Relaxed structures: ZrTaC2

Shear strain was applied to ZrTaC2 between [001] and [110]. The strain is the decrease of the right angle between them, in hundredths of a radian. Indices refer to the conventional cell of the ordered crystal (P4/mmm). On the cubic axes of the simpler crystal in which Zr and Ta aren't told apart, [001] is of the type <100> and [110] is of the type <100>. Only the atoms relaxed in the strained cells.

ZrTaC2 (P4/mmm), +2.25% shear strain between [001] and [110], relaxed in PBEsol (VASP):
{"group": "C2/m", "cell": {"a": 4.555, "b": 4.555, "c": 4.529, "beta": 91.29}, "sites": [["C", "2b", 0, 0.5, 0], ["C", "2c", 0, 0, 0.5], ["Ta", "2d", 0, 0.5, 0.5], ["Zr", "2a", 0, 0, 0]]}

ZrTaC2 (P4/mmm), +2.25% shear strain between [001] and [110], relaxed in PBE (Quantum ESPRESSO):
{"group": "C2/m", "cell": {"a": 4.589, "b": 4.589, "c": 4.562, "beta": 91.29}, "sites": [["C", "2b", 0, 0.5, 0], ["C", "2c", 0, 0, 0.5], ["Ta", "2d", 0, 0.5, 0.5], ["Zr", "2a", 0, 0, 0]]}

ZrTaC2 (P4/mmm), +4.5% shear strain between [001] and [110], relaxed in PBEsol (VASP):
{"group": "C2/m", "cell": {"a": 4.556, "b": 4.555, "c": 4.53, "beta": 92.58}, "sites": [["C", "2b", 0, 0.5, 0], ["C", "2c", 0, 0, 0.5], ["Ta", "2d", 0, 0.5, 0.5], ["Zr", "2a", 0, 0, 0]]}

ZrTaC2 (P4/mmm), +4.5% shear strain between [001] and [110], relaxed in PBE (Quantum ESPRESSO):
{"group": "C2/m", "cell": {"a": 4.59, "b": 4.589, "c": 4.563, "beta": 92.58}, "sites": [["C", "2b", 0, 0.5, 0], ["C", "2c", 0, 0, 0.5], ["Ta", "2d", 0, 0.5, 0.5], ["Zr", "2a", 0, 0, 0]]}

ZrTaC2 (P4/mmm), +6.75% shear strain between [001] and [110], relaxed in PBEsol (VASP):
{"group": "C2/m", "cell": {"a": 4.558, "b": 4.555, "c": 4.532, "beta": 93.87}, "sites": [["C", "2b", 0, 0.5, 0], ["C", "2c", 0, 0, 0.5], ["Ta", "2d", 0, 0.5, 0.5], ["Zr", "2a", 0, 0, 0]]}

ZrTaC2 (P4/mmm), +6.75% shear strain between [001] and [110], relaxed in PBE (Quantum ESPRESSO):
{"group": "C2/m", "cell": {"a": 4.592, "b": 4.589, "c": 4.564, "beta": 93.87}, "sites": [["C", "2b", 0, 0.5, 0], ["C", "2c", 0, 0, 0.5], ["Ta", "2d", 0, 0.5, 0.5], ["Zr", "2a", 0, 0, 0]]}

ZrTaC2 (P4/mmm), +6.75% shear strain between [001] and [110], relaxed in r2SCAN (VASP):
{"group": "C2/m", "cell": {"a": 4.591, "b": 4.589, "c": 4.562, "beta": 93.87}, "sites": [["C", "2b", 0, 0.5, 0], ["C", "2c", 0, 0, 0.5], ["Ta", "2d", 0, 0.5, 0.5], ["Zr", "2a", 0, 0, 0]]}
